Magnetic moments of LiHgFeF6 (P-31c)

The starting structure is that of LiCdVF6 (P-31c), with V replaced by Fe, and Cd replaced by Hg.

VASP relaxed the atoms and the lattice in PBE+U, with PBE PAW potentials (Li_sv, F, Fe_pv, Hg), a 520 eV cutoff, Gaussian smearing of 0.05 eV, U = 5.3 eV on Fe d and 5×5×2 k-points along the computed cell's own vectors. r2SCAN was run once at that geometry, with no U, from the same starting spins. The spins are collinear and spin–orbit coupling is left out, so no moment has an orbital part. An atom's moment is the part within a sphere round it, so the atoms' moments needn't add up to the cell's. In a test, such moments on V to Ni lay typically 0.2 to 0.4 μB from measured ordered moments. In a test, a search of spin orders like the one below ended with antiparallel spins for three in four known antiferromagnets, and with parallel ones for seven in eight ferromagnets.

Computing times, on virtual CPUs of a shared Intel Xeon server
Method | k-points | Work | Runs | Total CPU time
PBE+U (VASP) | 5×5×2 | 1 cell of 18 atoms, relaxed | 5 | 40 min
r2SCAN (VASP) | 5×5×2 | 1 cell of 18 atoms, fixed geometry | 1 | 1.7 h
A total includes any relaxation, mostly from another method's geometry, and further runs for band edges, spin states, other properties or references, whose cells and meshes can differ.

The PBE+U formation energy is against the pure elements, each relaxed by the same method but with no U on Fe. It includes the fitted corrections of Wang et al. (2021) that the Materials Project uses: −0.462 eV for each F and −2.256 eV for each Fe. In a test on known compounds, such values lay typically 0.05 eV per atom from measured enthalpies, and over 0.18 in one case of ten. It doesn't show whether the crystal is stable against other compounds.

The crystal is trigonal (P-31c). Its 18-atom cell in JSON:
{"lattice_angstrom": [[5.253, 0.0, 0.0], [-2.6265, 4.5493, 0.0], [0.0, 0.0, 9.9386]], "species": ["Li", "Li", "F", "F", "F", "F", "F", "F", "F", "F", "F", "F", "F", "F", "Fe", "Fe", "Hg", "Hg"], "fractional": [[0.3333, 0.6667, 0.75], [0.6667, 0.3333, 0.25], [0.6457, 0.0126, 0.641], [0.3543, 0.9874, 0.359], [0.9874, 0.6332, 0.641], [0.6457, 0.6332, 0.859], [0.0126, 0.3668, 0.359], [0.3543, 0.3668, 0.141], [0.3668, 0.3543, 0.641], [0.9874, 0.3543, 0.859], [0.6332, 0.6457, 0.359], [0.0126, 0.6457, 0.141], [0.3668, 0.0126, 0.859], [0.6332, 0.9874, 0.141], [0.6667, 0.3333, 0.75], [0.3333, 0.6667, 0.25], [0.0, 0.0, 0.5], [0.0, 0.0, 0.0]]}

Spin moments in μB, in the same order of atoms:
PBE+U: 0.00 0.00 0.08 −0.08 0.08 0.08 −0.08 −0.08 0.08 0.08 −0.08 −0.08 0.08 −0.08 4.42 −4.42 0.00 0.00
r2SCAN: 0.00 0.00 0.10 −0.10 0.10 0.10 −0.10 −0.10 0.10 0.10 −0.10 −0.10 0.10 −0.10 4.27 −4.27 0.00 0.00

Property | Method and value
Net spin moment of the 18-atom cell | PBE+U gives 0.00 μB, r2SCAN gives 0.00 μB
Formation energy | PBE+U gives −2.478 eV/atom
Volume | PBE+U gives 13.19 Å³ per atom

In PBE+U the state given has antiparallel spins that cancel, and a gap at the computed k-points. Its spins started with sizes of 5 μB on Fe. The crystal was first relaxed from a start with parallel spins, and one other pattern of signs was then tried at that geometry. That lay 2 meV per atom of Fe below the first state, so it was relaxed in its turn and is the one given. The first had parallel spins, with a net moment of 10.00 μB for this cell. So small a difference leaves the true order open. The relaxation kept the symmetry of the atoms and their starting spins. Any distortions of under 0.02 Å were then averaged out.